Relaxed structures: Hf2SnPtS8

In Hf2SnPtS8, every Sn atom was replaced by Ge or Zr. Each began in the structure of Hf2SnPtS8, and the atoms and the lattice relaxed within its symmetry.

Hf2SnPtS8 (C2/m), relaxed in PBEsol:
{"group": "C2/m", "cell": {"a": 11.99, "b": 7.181, "c": 7.234, "beta": 123.24}, "sites": [["Hf", "4e", 0.25, 0.25, 0], ["Pt", "2b", 0, 0.5, 0], ["S", "4i", 0.2369, 0, 0.2296], ["S", "4i", 0.2416, 0.5, 0.2412], ["S", "8j", 0.0056, 0.266, 0.242], ["Sn", "2d", 0, 0.5, 0.5]]}

Hf2SnPtS8 (C2/m), relaxed in r2SCAN:
{"group": "C2/m", "cell": {"a": 12.24, "b": 7.282, "c": 7.264, "beta": 123.39}, "sites": [["Hf", "4e", 0.25, 0.25, 0], ["Pt", "2b", 0, 0.5, 0], ["S", "4i", 0.2387, 0.5, 0.2362], ["S", "4i", 0.242, 0, 0.2334], ["S", "8j", 0.0023, 0.2684, 0.2401], ["Sn", "2d", 0, 0.5, 0.5]]}

Hf2GePtS8 (C2/m), unstable to distortion according to a learned potential, relaxed in PBEsol:
{"group": "C2/m", "cell": {"a": 11.912, "b": 7.158, "c": 6.989, "beta": 123.69}, "sites": [["Ge", "2d", 0, 0.5, 0.5], ["Hf", "4e", 0.25, 0.25, 0], ["Pt", "2b", 0, 0.5, 0], ["S", "4i", 0.2419, 0, 0.241], ["S", "4i", 0.2444, 0.5, 0.2519], ["S", "8j", 0.0081, 0.2737, 0.2591]]}

Hf2GePtS8 (C2/m), unstable to distortion according to a learned potential, relaxed in r2SCAN:
{"group": "C2/m", "cell": {"a": 12.187, "b": 7.258, "c": 7.032, "beta": 123.89}, "sites": [["Ge", "2d", 0, 0.5, 0.5], ["Hf", "4e", 0.25, 0.25, 0], ["Pt", "2b", 0, 0.5, 0], ["S", "4i", 0.2409, 0.5, 0.2457], ["S", "4i", 0.2463, 0, 0.2431], ["S", "8j", 0.0045, 0.2764, 0.2566]]}

Hf2ZrPtS8 (C2/m), relaxed in PBEsol:
{"group": "C2/m", "cell": {"a": 12.014, "b": 7.213, "c": 6.991, "beta": 122.78}, "sites": [["Hf", "4e", 0.25, 0.25, 0], ["Pt", "2b", 0, 0.5, 0], ["S", "4i", 0.2394, 0.5, 0.2451], ["S", "4i", 0.2488, 0, 0.2506], ["S", "8j", 0.0011, 0.254, 0.2374], ["Zr", "2d", 0, 0.5, 0.5]]}

Hf2ZrPtS8 (C2/m), relaxed in r2SCAN:
{"group": "C2/m", "cell": {"a": 12.235, "b": 7.316, "c": 7.133, "beta": 123.05}, "sites": [["Hf", "4e", 0.25, 0.25, 0], ["Pt", "2b", 0, 0.5, 0], ["S", "4i", 0.2374, 0.5, 0.2373], ["S", "4i", 0.2495, 0.5, 0.7526], ["S", "8j", 0.0013, 0.2593, 0.7649], ["Zr", "2d", 0, 0.5, 0.5]]}

Hf2GePtS8 (C2/m), held on the lattice of Hf2SnPtS8, relaxed in HSE06:
{"group": "C2/m", "cell": {"a": 12.248, "b": 7.299, "c": 7.247, "beta": 123.29}, "sites": [["Ge", "2d", 0, 0.5, 0.5], ["Hf", "4e", 0.25, 0.25, 0], ["Pt", "2b", 0, 0.5, 0], ["S", "4i", 0.2367, 0.5, 0.2338], ["S", "4i", 0.2491, 0, 0.2405], ["S", "8j", 0.0028, 0.2819, 0.2528]]}

Hf2GePtS8 (C2/m), held on the lattice of Hf2SnPtS8, relaxed in PBEsol:
{"group": "C2/m", "cell": {"a": 11.99, "b": 7.181, "c": 7.234, "beta": 123.24}, "sites": [["Ge", "2d", 0, 0.5, 0.5], ["Hf", "4e", 0.25, 0.25, 0], ["Pt", "2b", 0, 0.5, 0], ["S", "4i", 0.2415, 0.5, 0.2407], ["S", "4i", 0.2438, 0, 0.2365], ["S", "8j", 0.0062, 0.2771, 0.2549]]}

Hf2GePtS8 (C2/m), held on the lattice of Hf2SnPtS8, relaxed in r2SCAN:
{"group": "C2/m", "cell": {"a": 12.239, "b": 7.282, "c": 7.263, "beta": 123.37}, "sites": [["Ge", "2d", 0, 0.5, 0.5], ["Hf", "4e", 0.25, 0.25, 0], ["Pt", "2b", 0, 0.5, 0], ["S", "4i", 0.2386, 0.5, 0.2358], ["S", "4i", 0.2475, 0, 0.2387], ["S", "8j", 0.0032, 0.2792, 0.2532]]}
